Crystal record: Hf4CuN2S (P-6m2)

Hf4CuN2S was derived from Hf4AuN2S (P-6m2) by replacing Au by Cu.

Method
We optimised the atoms and lattice with plane-wave r2SCAN, keeping the symmetry. We then ran the hybrid HISS on the result. For comparison we relaxed it with PBEsol.

Computing times, on virtual CPUs of a shared Intel Xeon server
Method | k-points | One run
r2SCAN | 14×14×3 | 2.4 min on 1 CPU
PBEsol | 14×14×3 | 80 s on 1 CPU
r2SCAN+SOC | 14×14×3 | 3.5 min on 2 CPUs
HISS | 11×11×3 | 78 s on 8 CPUs
One run is the wall time to compute the 8-atom cell from scratch, at fixed geometry with those k-points, plus any analysis of its bands, orbitals and charges, which differs between methods.

The formation energy's elemental references include the S8 molecule. HISS tends to make a metal's bands too wide and its moments too large, so a GGA is often nearer to measurement. HISS is a doubly range-separated hybrid on PBE, with exact exchange only at middle range. The density of states is a broadened average over interpolated bands, and can be 20% or more from the value at the Fermi level itself.

Structure
data_Hf4CuN2S
_symmetry_space_group_name_H-M 'P-6m2'
_symmetry_Int_Tables_number 187
_cell_length_a 3.261
_cell_length_b 3.261
_cell_length_c 12.65
_cell_angle_alpha 90
_cell_angle_beta 90
_cell_angle_gamma 120
loop_
_atom_site_label
_atom_site_fract_x
_atom_site_fract_y
_atom_site_fract_z
N1 0.3333 0.6667 0.2569
S1 0 0 0.5
Hf1 0.6667 0.3333 0.357
Hf2 0 0 0.1602
Cu1 0.6667 0.3333 0

Properties
Property | Method and value
Formation energy (eV/atom) | r2SCAN gives −1.301, PBEsol gives −1.302
Volume per atom (Å³) | r2SCAN gives 14.56, PBEsol gives 14.27
Bulk modulus (GPa) | PBEsol gives 185
Density of states at E_F (states/eV per atom) | r2SCAN gives 0.35, HISS gives 0.23, PBEsol gives 0.47
Shear modulus (GPa) | PBEsol gives 99
Debye temperature from elasticity (K) | PBEsol gives 389

It has no band gap in r2SCAN, and the states at the Fermi level are mainly Hf d. It has none in HISS either.

Stability
At 0 K, PBEsol finds an imaginary vibration in a supercell of 400 atoms, which may only come from too few k-points.